Relaxed structures: Mg4SiGe

A uniaxial stress strained Mg4SiGe along [100]. Positive strain is tensile. Indices refer to the conventional cell of the ordered crystal (P4/mmm). On the cubic axes of the simpler crystal in which Si and Ge aren't told apart, [100] is of the type <110>. The atoms and the rest of the lattice relaxed, so that the only stress is the imposed one.

Mg4SiGe (P4/mmm), -3% uniaxial strain along [100], relaxed in PBE (VASP):
{"group": "Pmmm", "cell": {"a": 4.382, "b": 4.547, "c": 6.415}, "sites": [["Ge", "1a", 0, 0, 0], ["Mg", "2r", 0, 0.5, 0.2493], ["Mg", "2s", 0.5, 0, 0.254], ["Si", "1h", 0.5, 0.5, 0.5]]}

Mg4SiGe (P4/mmm), -1.5% uniaxial strain along [100], relaxed in PBE (VASP):
{"group": "Pmmm", "cell": {"a": 4.45, "b": 4.53, "c": 6.399}, "sites": [["Ge", "1a", 0, 0, 0], ["Mg", "2r", 0, 0.5, 0.2506], ["Mg", "2s", 0.5, 0, 0.2525], ["Si", "1h", 0.5, 0.5, 0.5]]}

Mg4SiGe (P4/mmm), +1.5% uniaxial strain along [100], relaxed in PBE (VASP):
{"group": "Pmmm", "cell": {"a": 4.506, "b": 4.585, "c": 6.366}, "sites": [["Ge", "1a", 0, 0, 0], ["Mg", "2r", 0, 0.5, 0.2507], ["Mg", "2s", 0.5, 0, 0.2519], ["Si", "1h", 0.5, 0.5, 0.5]]}

Mg4SiGe (P4/mmm), +3% uniaxial strain along [100], relaxed in PBE (VASP):
{"group": "Pmmm", "cell": {"a": 4.491, "b": 4.653, "c": 6.35}, "sites": [["Ge", "1a", 0, 0, 0], ["Mg", "2r", 0, 0.5, 0.2499], ["Mg", "2s", 0.5, 0, 0.2527], ["Si", "1h", 0.5, 0.5, 0.5]]}

Mg4SiGe (P4/mmm), +3% uniaxial strain along [100], other dimensions held, relaxed in PBE (VASP):
{"group": "Pmmm", "cell": {"a": 4.517, "b": 4.653, "c": 6.381}, "sites": [["Ge", "1a", 0, 0, 0], ["Mg", "2r", 0, 0.5, 0.2502], ["Mg", "2s", 0.5, 0, 0.2524], ["Si", "1h", 0.5, 0.5, 0.5]]}
